Relaxed structures: La2Zn6Ge3

In La2Zn6Ge3, a fraction x of the Ge atoms was replaced by Sn. Every composition used one cell of 11 atoms with 3 of these sites, and the atoms and the lattice relaxed.

La2Zn6Ge3 (P-62m), relaxed in vdW-DF2 (SIESTA):
{"group": "P-62m", "cell": {"a": 8.008, "c": 4.261}, "sites": [["Ge", "3g", 0, 0.3869, 0.5], ["La", "2c", "1/3", "2/3", 0], ["Zn", "3f", 0, 0.1867, 0], ["Zn", "3g", 0, 0.7226, 0.5]]}

La2Zn6SnGe2 (Amm2), relaxed in PBEsol (VASP):
{"group": "Amm2", "cell": {"a": 4.158, "b": 13.355, "c": 7.729}, "sites": [["Ge", "4e", 0.5, 0.1901, 0.8117], ["La", "4d", 0, 0.1718, 0.5047], ["Sn", "2b", 0.5, 0, 0.3843], ["Zn", "2a", 0, 0, 0.1771], ["Zn", "2b", 0.5, 0, 0.7272], ["Zn", "4d", 0, 0.0936, 0.9002], ["Zn", "4e", 0.5, 0.1468, 0.1391]]}

La2Zn6SnGe2 (Amm2), relaxed in vdW-DF2 (SIESTA):
{"group": "Amm2", "cell": {"a": 4.312, "b": 14.049, "c": 8.18}, "sites": [["Ge", "4e", 0.5, 0.195, 0.807], ["La", "4d", 0, 0.1737, 0.5061], ["Sn", "2b", 0.5, 0, 0.3927], ["Zn", "2a", 0, 0, 0.1758], ["Zn", "2b", 0.5, 0, 0.7383], ["Zn", "4d", 0, 0.0926, 0.9019], ["Zn", "4e", 0.5, 0.1389, 0.1317]]}

La2Zn6Sn2Ge (Amm2), relaxed in PBEsol (VASP):
{"group": "Amm2", "cell": {"a": 4.221, "b": 13.593, "c": 7.81}, "sites": [["Ge", "2b", 0.5, 0, 0.3791], ["La", "4d", 0, 0.1607, 0.4944], ["Sn", "4e", 0.5, 0.1915, 0.807], ["Zn", "2a", 0, 0, 0.1911], ["Zn", "2b", 0.5, 0, 0.7064], ["Zn", "4d", 0, 0.0916, 0.9159], ["Zn", "4e", 0.5, 0.1354, 0.1444]]}

La2Zn6Sn2Ge (Amm2), relaxed in vdW-DF2 (SIESTA):
{"group": "Amm2", "cell": {"a": 4.387, "b": 14.391, "c": 8.234}, "sites": [["Ge", "2b", 0.5, 0, 0.3898], ["La", "4d", 0, 0.1583, 0.4933], ["Sn", "4e", 0.5, 0.1965, 0.8028], ["Zn", "2a", 0, 0, 0.1881], ["Zn", "2b", 0.5, 0, 0.7239], ["Zn", "4d", 0, 0.0906, 0.9156], ["Zn", "4e", 0.5, 0.1289, 0.1374]]}

La2Zn6Sn3 (P-62m), relaxed in PBEsol (VASP):
{"group": "P-62m", "cell": {"a": 7.936, "c": 4.282}, "sites": [["La", "2c", "1/3", "2/3", 0], ["Sn", "3g", 0, 0.3834, 0.5], ["Zn", "3f", 0, 0.1811, 0], ["Zn", "3g", 0, 0.7213, 0.5]]}

La2Zn6Sn3 (P-62m), relaxed in vdW-DF2 (SIESTA):
{"group": "P-62m", "cell": {"a": 8.381, "c": 4.453}, "sites": [["La", "2c", "1/3", "2/3", 0], ["Sn", "3g", 0, 0.3941, 0.5], ["Zn", "3f", 0, 0.1798, 0], ["Zn", "3g", 0, 0.7386, 0.5]]}
